Relaxed structures: LiGaSe2

One point defect at a time was put into LiGaSe2: Ga vacancy; Se vacancy (next to 3 Ga and 1 Li); Se interstitial. The perfect cell has 28 atoms. Its lattice was held, and the atoms relaxed.

A neutral Ga vacancy in LiGaSe2 (R3m), 28-atom cell, spin-polarized, relaxed in PBE (GPAW):
{"group": "R3", "cell": {"a": 10.729, "c": 20.378}, "sites": [["Ga", "9b", 0.0408, 0.2375, 0.9145], ["Ga", "9b", 0.1466, 0.7198, 0.2487], ["Li", "3a", 0, 0, 0.7663], ["Li", "9b", 0.0552, 0.239, 0.4332], ["Li", "9b", 0.1531, 0.7132, 0.7708], ["Se", "3a", 0, 0, 0.2044], ["Se", "3a", 0, 0, 0.6327], ["Se", "9b", 0.0482, 0.2468, 0.2997], ["Se", "9b", 0.0503, 0.2421, 0.7997], ["Se", "9b", 0.1404, 0.7086, 0.6335], ["Se", "9b", 0.1436, 0.7233, 0.134]]}

A neutral Se vacancy (next to 3 Ga and 1 Li) in LiGaSe2 (R3m), 28-atom cell, relaxed in PBE (GPAW):
27
Lattice="5.8529 -6.7927 -2.0298 4.6837 6.7944 4.0511 -1.1661 -6.7913 6.0846" pbc="T T T"
Ga 5.034 -4.093 -0.193
Se 8.492 -1.673 1.409
Li 5.913 -7.674 1.62
Se 6.124 -5.096 1.727
Li 3.775 -1.305 1.698
Ga 1.392 -4.078 1.767
Se 1.415 -1.748 1.763
Li 2.424 -7.752 3.639
Ga 5 -4.027 3.625
Li 7.451 -1.519 3.577
Se 5.04 -1.695 3.704
Se 5.025 -11.92 3.801
Se 2.664 -5.084 3.779
Se 7.399 1.537 3.759
Li 4.958 5.789 3.813
Se 3.589 -8.572 5.629
Li 5.912 -7.772 5.624
Se 6.28 -5.179 5.632
Se 1.39 -1.597 5.627
Li 3.782 -0.968 5.635
Ga 8.706 -4.161 5.712
Ga 1.425 -4.004 5.701
Se 8.366 -1.853 5.792
Se 3.923 1.597 5.822
Se 4.681 -2.051 7.748
Ga 5.761 -4.116 7.758
Ga 2.293 -3.087 7.837

A neutral Se interstitial in LiGaSe2 (R3m), 28-atom cell, relaxed in PBE (GPAW):
29
Lattice="5.8529 -6.7927 -2.0298 4.6837 6.7944 4.0511 -1.1661 -6.7913 6.0846" pbc="T T T"
Ga 5.033 -4.044 -0.42
Ga 1.557 -3.933 1.48
Se 3.913 -8.474 1.619
Li 6.253 -7.801 1.582
Se 1.566 -1.62 1.555
Li 3.913 -0.981 1.556
Se 6.086 -5.093 1.668
Ga 8.411 -4.008 1.704
Se 8.505 -1.7 1.663
Se 3.726 1.705 1.73
Se 2.507 -5.152 3.47
Li 2.709 -7.891 3.64
Ga 4.72 -3.961 3.562
Se 4.998 -1.67 3.615
Se 7.372 1.704 3.566
Se 5.092 -11.925 3.682
Li 7.342 -1.074 3.678
Se 7.3 -5.701 5.017
Se 4.027 1.725 5.534
Se 3.916 -8.525 5.64
Li 6.308 -8.121 5.62
Ga 8.861 -3.969 5.648
Se 1.583 -1.839 5.575
Se 5.088 -5.247 5.73
Ga 1.518 -4.136 5.664
Li 3.873 -1.022 5.655
Se 5.018 -1.61 7.715
Ga 4.835 -3.909 7.852
Li 3.808 -0.995 9.723
